Orthorhombic LuVHg from first principles

This crystal was derived from ScVHg (I4mm; itself made from Hf2Zn by substitution) by replacing Sc by Lu.

PBEsol: plane-wave DFT (VASP), gave the structure
MACE-MPA-0: machine-learned potential, relaxed for itself
r2SCAN: meta-GGA DFT (GPAW), at the PBEsol geometry

Computing times, on virtual CPUs of a shared server
Method | k-points | One run
PBEsol (VASP) | 5×6×6 | not given
r2SCAN (GPAW) | 5×6×6 | 10 min on 8 CPUs
HSE06 (Quantum ESPRESSO) | 3×3×3 | not given
MACE-MPA-0 | n/a | under 1 s on 1 CPU
One run is the wall time to compute the 6-atom cell from scratch, at fixed geometry with those k-points, plus any analysis of its bands, orbitals and charges, which differs between methods.

To within 0.02 Å, the relaxed crystal has the higher symmetry I4mm. In a test of crystals so near a higher symmetry, about one in twenty had stopped over 1 meV per atom short of its minimum. Spin-orbit coupling is left out of the properties listed below, though the crystal holds Hg. Bulk LuVHg was computed with one antiparallel order, which can lower its symmetry. At its relaxed geometry under PBEsol, the parallel order ends about 265 meV per magnetic atom higher, and no other order was tried.

Property | PBEsol | MACE-MPA-0 | r2SCAN
Band gap (eV) | 0.00 | n/a | 0.26
Formation energy (eV/atom) | 0.014 | 0.131 | n/a
Volume per atom (Å³) | 20.25 | 21.04 | n/a
Bulk modulus (GPa) | 85 | 54 | n/a
Shear modulus (GPa) | 34 | 29 | n/a
Debye temperature from elasticity (K) | 208 | 193 | n/a

It has no band gap in PBEsol.

At 0 K, PBEsol finds no imaginary vibration at the zone centre, though MACE-MPA-0 finds it unstable, with imaginary vibration at the zone centre (down to 26i cm⁻¹).

{"space_group": "Fmm2 (No. 42)", "abc_angstrom": [4.967, 4.978, 9.828], "angles": [90, 90, 90], "sites": [["Lu", "4a", 0, 0, 0.6713], ["V", "4a", 0, 0, 0.3385], ["Hg", "4a", 0, 0, 0.9902]]}